Relaxed structures: Ca4Au2O

In Ca4Au2O, every O atom was replaced by S or Se. Each began in the structure of Ca4Au2O, and the atoms and the lattice relaxed within its symmetry.

Ca4Au2S (P21/m), unstable to distortion according to a learned potential, relaxed in PBEsol (VASP):
{"group": "P2_1/m", "cell": {"a": 6.867, "b": 6.714, "c": 8.689, "beta": 106.75}, "sites": [["Au", "2e", 0.2691, 0.75, 0.9319], ["Au", "2e", 0.3071, 0.75, 0.4644], ["Ca", "2e", 0.0157, 0.25, 0.8416], ["Ca", "2e", 0.0705, 0.25, 0.4222], ["Ca", "4f", 0.4926, 0.0006, 0.2356], ["S", "2e", 0.1734, 0.25, 0.1534]]}

Ca4Au2Se (P21/m), unstable to distortion according to a learned potential, relaxed in r2SCAN (VASP):
{"group": "P2_1/m", "cell": {"a": 7.238, "b": 7.065, "c": 8.62, "beta": 103.65}, "sites": [["Au", "2e", 0.3103, 0.75, 0.4644], ["Au", "2e", 0.3106, 0.75, 0.9586], ["Ca", "2e", 0.0254, 0.75, 0.1625], ["Ca", "2e", 0.0378, 0.25, 0.404], ["Ca", "4f", 0.4873, 0.0017, 0.7463], ["Se", "2e", 0.2018, 0.25, 0.1429]]}

Ca4Au2Se (P21/m), unstable to distortion according to a learned potential, relaxed in PBEsol (VASP):
{"group": "P2_1/m", "cell": {"a": 6.957, "b": 6.775, "c": 8.768, "beta": 105.45}, "sites": [["Au", "2e", 0.2788, 0.75, 0.9442], ["Au", "2e", 0.3172, 0.75, 0.4679], ["Ca", "2e", 0.0094, 0.75, 0.1701], ["Ca", "2e", 0.0612, 0.25, 0.4229], ["Ca", "4f", 0.4918, 0.0016, 0.761], ["Se", "2e", 0.1745, 0.25, 0.1467]]}
